Relaxed structures: TiB2

In TiB2, one Ti atom in 8 was replaced by Al, Ca or Re. All runs used one cell of 24 atoms, in which the atoms and the lattice relaxed.

Al substituting for Ti in TiB2 (P6/mmm), 1 in 8, relaxed in r2SCAN:
{"group": "P6/mmm", "cell": {"a": 6.028, "c": 6.48}, "sites": [["Al", "1a", 0, 0, 0], ["B", "4h", "1/3", "2/3", 0.2499], ["B", "12o", 0.1664, 0.3327, 0.2496], ["Ti", "1b", 0, 0, 0.5], ["Ti", "3f", 0, 0.5, 0], ["Ti", "3g", 0, 0.5, 0.5]]}

Al substituting for Ti in TiB2 (P6/mmm), 1 in 8, relaxed in PBEsol:
{"group": "P6/mmm", "cell": {"a": 6.015, "c": 6.41}, "sites": [["Al", "1a", 0, 0, 0], ["B", "4h", "1/3", "2/3", 0.25], ["B", "12o", 0.1665, 0.3329, 0.2501], ["Ti", "1b", 0, 0, 0.5], ["Ti", "3f", 0, 0.5, 0], ["Ti", "3g", 0, 0.5, 0.5]]}

Al substituting for Ti in TiB2 (P6/mmm), 1 in 8, relaxed in r2SCAN+SOC:
{"group": "P6/mmm", "cell": {"a": 6.028, "c": 6.481}, "sites": [["Al", "1a", 0, 0, 0], ["B", "4h", "1/3", "2/3", 0.2499], ["B", "12o", 0.1664, 0.3327, 0.2496], ["Ti", "1b", 0, 0, 0.5], ["Ti", "3f", 0, 0.5, 0], ["Ti", "3g", 0, 0.5, 0.5]]}

Al substituting for Ti in TiB2 (P6/mmm), 1 in 8, relaxed in HSE06:
{"group": "P6/mmm", "cell": {"a": 6.008, "c": 6.439}, "sites": [["Al", "1a", 0, 0, 0], ["B", "4h", "1/3", "2/3", 0.2502], ["B", "12o", 0.1664, 0.3329, 0.2497], ["Ti", "1b", 0, 0, 0.5], ["Ti", "3f", 0, 0.5, 0], ["Ti", "3g", 0, 0.5, 0.5]]}

Al substituting for Ti in TiB2 (P6/mmm), 1 in 8, relaxed in HSEsol:
{"group": "P6/mmm", "cell": {"a": 5.988, "c": 6.389}, "sites": [["Al", "1a", 0, 0, 0], ["B", "4h", "1/3", "2/3", 0.2503], ["B", "12o", 0.1665, 0.333, 0.2499], ["Ti", "1b", 0, 0, 0.5], ["Ti", "3f", 0, 0.5, 0], ["Ti", "3g", 0, 0.5, 0.5]]}

Ca substituting for Ti in TiB2 (P6/mmm), 1 in 8, relaxed in r2SCAN:
{"group": "P6/mmm", "cell": {"a": 6.101, "c": 6.619}, "sites": [["B", "4h", "1/3", "2/3", 0.2557], ["B", "12o", 0.1687, 0.3374, 0.2585], ["Ca", "1a", 0, 0, 0], ["Ti", "1b", 0, 0, 0.5], ["Ti", "3f", 0, 0.5, 0], ["Ti", "3g", 0, 0.5, 0.5]]}

Ca substituting for Ti in TiB2 (P6/mmm), 1 in 8, relaxed in PBEsol:
{"group": "P6/mmm", "cell": {"a": 6.083, "c": 6.535}, "sites": [["B", "4h", "1/3", "2/3", 0.255], ["B", "12o", 0.1686, 0.3372, 0.2583], ["Ca", "1a", 0, 0, 0], ["Ti", "1b", 0, 0, 0.5], ["Ti", "3f", 0, 0.5, 0], ["Ti", "3g", 0, 0.5, 0.5]]}

Ca substituting for Ti in TiB2 (P6/mmm), 1 in 8, relaxed in r2SCAN+SOC:
{"group": "P6/mmm", "cell": {"a": 6.101, "c": 6.62}, "sites": [["B", "4h", "1/3", "2/3", 0.2557], ["B", "12o", 0.1687, 0.3374, 0.2585], ["Ca", "1a", 0, 0, 0], ["Ti", "1b", 0, 0, 0.5], ["Ti", "3f", 0, 0.5, 0], ["Ti", "3g", 0, 0.5, 0.5]]}

Ca substituting for Ti in TiB2 (P6/mmm), 1 in 8, relaxed in HSE06:
{"group": "P6/mmm", "cell": {"a": 6.083, "c": 6.565}, "sites": [["B", "4h", "1/3", "2/3", 0.2558], ["B", "12o", 0.1687, 0.3374, 0.2582], ["Ca", "1a", 0, 0, 0], ["Ti", "1b", 0, 0, 0.5], ["Ti", "3f", 0, 0.5, 0], ["Ti", "3g", 0, 0.5, 0.5]]}

Ca substituting for Ti in TiB2 (P6/mmm), 1 in 8, relaxed in HSEsol:
{"group": "P6/mmm", "cell": {"a": 6.06, "c": 6.511}, "sites": [["B", "4h", "1/3", "2/3", 0.2556], ["B", "12o", 0.1687, 0.3374, 0.2582], ["Ca", "1a", 0, 0, 0], ["Ti", "1b", 0, 0, 0.5], ["Ti", "3f", 0, 0.5, 0], ["Ti", "3g", 0, 0.5, 0.5]]}

Re substituting for Ti in TiB2 (P6/mmm), 1 in 8, relaxed in r2SCAN:
{"group": "P6/mmm", "cell": {"a": 6.054, "c": 6.408}, "sites": [["B", "4h", "1/3", "2/3", 0.247], ["B", "12o", 0.1671, 0.3341, 0.2514], ["Re", "1a", 0, 0, 0], ["Ti", "1b", 0, 0, 0.5], ["Ti", "3f", 0, 0.5, 0], ["Ti", "3g", 0, 0.5, 0.5]]}

Re substituting for Ti in TiB2 (P6/mmm), 1 in 8, relaxed in PBEsol:
{"group": "P6/mmm", "cell": {"a": 6.042, "c": 6.335}, "sites": [["B", "4h", "1/3", "2/3", 0.2472], ["B", "12o", 0.1672, 0.3343, 0.2515], ["Re", "1a", 0, 0, 0], ["Ti", "1b", 0, 0, 0.5], ["Ti", "3f", 0, 0.5, 0], ["Ti", "3g", 0, 0.5, 0.5]]}

Re substituting for Ti in TiB2 (P6/mmm), 1 in 8, relaxed in r2SCAN+SOC:
{"group": "P6/mmm", "cell": {"a": 6.054, "c": 6.41}, "sites": [["B", "4h", "1/3", "2/3", 0.247], ["B", "12o", 0.1671, 0.3341, 0.2514], ["Re", "1a", 0, 0, 0], ["Ti", "1b", 0, 0, 0.5], ["Ti", "3f", 0, 0.5, 0], ["Ti", "3g", 0, 0.5, 0.5]]}

Re substituting for Ti in TiB2 (P6/mmm), 1 in 8, relaxed in HSE06:
{"group": "P6/mmm", "cell": {"a": 6.036, "c": 6.362}, "sites": [["B", "4h", "1/3", "2/3", 0.247], ["B", "12o", 0.1671, 0.3342, 0.2516], ["Re", "1a", 0, 0, 0], ["Ti", "1b", 0, 0, 0.5], ["Ti", "3f", 0, 0.5, 0], ["Ti", "3g", 0, 0.5, 0.5]]}

Re substituting for Ti in TiB2 (P6/mmm), 1 in 8, relaxed in HSEsol:
{"group": "P6/mmm", "cell": {"a": 6.016, "c": 6.309}, "sites": [["B", "4h", "1/3", "2/3", 0.2471], ["B", "12o", 0.1671, 0.3343, 0.2516], ["Re", "1a", 0, 0, 0], ["Ti", "1b", 0, 0, 0.5], ["Ti", "3f", 0, 0.5, 0], ["Ti", "3g", 0, 0.5, 0.5]]}
